Relaxed structures: CdS

Biaxial strain was applied to CdS in the (110) plane. Positive strain is tensile. The atoms and the rest of the lattice relaxed, so that the only stress is the imposed one.

CdS (Fm-3m), relaxed in rVV10 (our DFT code):
{"group": "Fm-3m", "cell": {"a": 5.524}, "sites": [["Cd", "4a", 0, 0, 0], ["S", "4b", 0, 0, 0.5]]}

CdS (Fm-3m), -1% biaxial strain in the (110) plane, relaxed in HSE06 (our DFT code):
{"group": "Immm", "cell": {"a": 3.817, "b": 3.89, "c": 5.399}, "sites": [["Cd", "2a", 0, 0, 0], ["S", "2c", 0, 0, 0.5]]}

CdS (Fm-3m), -1% biaxial strain in the (110) plane, relaxed in PBEsol (VASP):
{"group": "Immm", "cell": {"a": 3.784, "b": 3.857, "c": 5.351}, "sites": [["Cd", "2a", 0, 0, 0], ["S", "2c", 0, 0, 0.5]]}

CdS (Fm-3m), -1% biaxial strain in the (110) plane, relaxed in r2SCAN (our DFT code):
{"group": "Immm", "cell": {"a": 3.818, "b": 3.89, "c": 5.399}, "sites": [["Cd", "2a", 0, 0, 0], ["S", "2c", 0, 0, 0.5]]}

CdS (Fm-3m), -1% biaxial strain in the (110) plane, relaxed in rVV10 (our DFT code):
{"group": "Immm", "cell": {"a": 3.867, "b": 3.941, "c": 5.469}, "sites": [["Cd", "2a", 0, 0, 0], ["S", "2c", 0, 0, 0.5]]}

CdS (Fm-3m), -1% biaxial strain in the (110) plane, relaxed in HISS (our DFT code):
{"group": "Immm", "cell": {"a": 3.803, "b": 3.876, "c": 5.379}, "sites": [["Cd", "2a", 0, 0, 0], ["S", "2c", 0, 0, 0.5]]}

CdS (Fm-3m), -1% biaxial strain in the (110) plane, relaxed in LDA (CP2K):
{"group": "Immm", "cell": {"a": 3.768, "b": 3.841, "c": 5.329}, "sites": [["Cd", "2a", 0, 0, 0], ["S", "2c", 0, 0, 0.5]]}

CdS (Fm-3m), -0.5% biaxial strain in the (110) plane, relaxed in HSE06 (our DFT code):
{"group": "Immm", "cell": {"a": 3.837, "b": 3.873, "c": 5.426}, "sites": [["Cd", "2a", 0, 0, 0], ["S", "2c", 0, 0, 0.5]]}

CdS (Fm-3m), -0.5% biaxial strain in the (110) plane, relaxed in PBEsol (VASP):
{"group": "Immm", "cell": {"a": 3.803, "b": 3.84, "c": 5.378}, "sites": [["Cd", "2a", 0, 0, 0], ["S", "2c", 0, 0, 0.5]]}

CdS (Fm-3m), -0.5% biaxial strain in the (110) plane, relaxed in r2SCAN (our DFT code):
{"group": "Immm", "cell": {"a": 3.837, "b": 3.873, "c": 5.426}, "sites": [["Cd", "2a", 0, 0, 0], ["S", "2c", 0, 0, 0.5]]}

CdS (Fm-3m), -0.5% biaxial strain in the (110) plane, relaxed in rVV10 (our DFT code):
{"group": "Immm", "cell": {"a": 3.886, "b": 3.923, "c": 5.496}, "sites": [["Cd", "2a", 0, 0, 0], ["S", "2c", 0, 0, 0.5]]}

CdS (Fm-3m), -0.5% biaxial strain in the (110) plane, relaxed in HISS (our DFT code):
{"group": "Immm", "cell": {"a": 3.822, "b": 3.858, "c": 5.406}, "sites": [["Cd", "2a", 0, 0, 0], ["S", "2c", 0, 0, 0.5]]}

CdS (Fm-3m), -0.5% biaxial strain in the (110) plane, relaxed in LDA (CP2K):
{"group": "Immm", "cell": {"a": 3.788, "b": 3.824, "c": 5.356}, "sites": [["Cd", "2a", 0, 0, 0], ["S", "2c", 0, 0, 0.5]]}

CdS (Fm-3m), +0.5% biaxial strain in the (110) plane, relaxed in HSE06 (our DFT code):
{"group": "Immm", "cell": {"a": 3.84, "b": 3.875, "c": 5.48}, "sites": [["Cd", "2a", 0, 0, 0], ["S", "2c", 0, 0, 0.5]]}

CdS (Fm-3m), +0.5% biaxial strain in the (110) plane, relaxed in PBEsol (VASP):
{"group": "Immm", "cell": {"a": 3.805, "b": 3.841, "c": 5.433}, "sites": [["Cd", "2a", 0, 0, 0], ["S", "2c", 0, 0, 0.5]]}

CdS (Fm-3m), +0.5% biaxial strain in the (110) plane, relaxed in r2SCAN (our DFT code):
{"group": "Immm", "cell": {"a": 3.84, "b": 3.875, "c": 5.481}, "sites": [["Cd", "2a", 0, 0, 0], ["S", "2c", 0, 0, 0.5]]}

CdS (Fm-3m), +0.5% biaxial strain in the (110) plane, relaxed in rVV10 (our DFT code):
{"group": "Immm", "cell": {"a": 3.89, "b": 3.926, "c": 5.552}, "sites": [["Cd", "2a", 0, 0, 0], ["S", "2c", 0, 0, 0.5]]}

CdS (Fm-3m), +0.5% biaxial strain in the (110) plane, relaxed in HISS (our DFT code):
{"group": "Immm", "cell": {"a": 3.826, "b": 3.861, "c": 5.46}, "sites": [["Cd", "2a", 0, 0, 0], ["S", "2c", 0, 0, 0.5]]}

CdS (Fm-3m), +0.5% biaxial strain in the (110) plane, relaxed in LDA (CP2K):
{"group": "Immm", "cell": {"a": 3.788, "b": 3.826, "c": 5.41}, "sites": [["Cd", "2a", 0, 0, 0], ["S", "2c", 0, 0, 0.5]]}

CdS (Fm-3m), +1% biaxial strain in the (110) plane, relaxed in HSE06 (our DFT code):
{"group": "Immm", "cell": {"a": 3.824, "b": 3.895, "c": 5.508}, "sites": [["Cd", "2a", 0, 0, 0], ["S", "2c", 0, 0, 0.5]]}

CdS (Fm-3m), +1% biaxial strain in the (110) plane, relaxed in PBEsol (VASP):
{"group": "Immm", "cell": {"a": 3.789, "b": 3.86, "c": 5.46}, "sites": [["Cd", "2a", 0, 0, 0], ["S", "2c", 0, 0, 0.5]]}

CdS (Fm-3m), +1% biaxial strain in the (110) plane, relaxed in r2SCAN (our DFT code):
{"group": "Immm", "cell": {"a": 3.824, "b": 3.895, "c": 5.508}, "sites": [["Cd", "2a", 0, 0, 0], ["S", "2c", 0, 0, 0.5]]}

CdS (Fm-3m), +1% biaxial strain in the (110) plane, relaxed in rVV10 (our DFT code):
{"group": "Immm", "cell": {"a": 3.874, "b": 3.945, "c": 5.579}, "sites": [["Cd", "2a", 0, 0, 0], ["S", "2c", 0, 0, 0.5]]}

CdS (Fm-3m), +1% biaxial strain in the (110) plane, relaxed in HISS (our DFT code):
{"group": "Immm", "cell": {"a": 3.81, "b": 3.88, "c": 5.487}, "sites": [["Cd", "2a", 0, 0, 0], ["S", "2c", 0, 0, 0.5]]}

CdS (Fm-3m), +1% biaxial strain in the (110) plane, relaxed in LDA (CP2K):
{"group": "Immm", "cell": {"a": 3.772, "b": 3.845, "c": 5.437}, "sites": [["Cd", "2a", 0, 0, 0], ["S", "2c", 0, 0, 0.5]]}

CdS (Fm-3m), +1% biaxial strain in the (110) plane, other dimensions held, relaxed in HSE06 (our DFT code):
{"group": "Immm", "cell": {"a": 3.856, "b": 3.895, "c": 5.508}, "sites": [["Cd", "2a", 0, 0, 0], ["S", "2c", 0, 0, 0.5]]}

CdS (Fm-3m), +1% biaxial strain in the (110) plane, other dimensions held, relaxed in PBEsol (VASP):
{"group": "Immm", "cell": {"a": 3.822, "b": 3.86, "c": 5.46}, "sites": [["Cd", "2a", 0, 0, 0], ["S", "2c", 0, 0, 0.5]]}

CdS (Fm-3m), +1% biaxial strain in the (110) plane, other dimensions held, relaxed in r2SCAN (our DFT code):
{"group": "Immm", "cell": {"a": 3.856, "b": 3.895, "c": 5.508}, "sites": [["Cd", "2a", 0, 0, 0], ["S", "2c", 0, 0, 0.5]]}

CdS (Fm-3m), +1% biaxial strain in the (110) plane, other dimensions held, relaxed in rVV10 (our DFT code):
{"group": "Immm", "cell": {"a": 3.906, "b": 3.945, "c": 5.579}, "sites": [["Cd", "2a", 0, 0, 0], ["S", "2c", 0, 0, 0.5]]}

CdS (Fm-3m), +1% biaxial strain in the (110) plane, other dimensions held, relaxed in HISS (our DFT code):
{"group": "Immm", "cell": {"a": 3.842, "b": 3.88, "c": 5.487}, "sites": [["Cd", "2a", 0, 0, 0], ["S", "2c", 0, 0, 0.5]]}

CdS (Fm-3m), +1% biaxial strain in the (110) plane, other dimensions held, relaxed in LDA (CP2K):
{"group": "Immm", "cell": {"a": 3.807, "b": 3.845, "c": 5.437}, "sites": [["Cd", "2a", 0, 0, 0], ["S", "2c", 0, 0, 0.5]]}
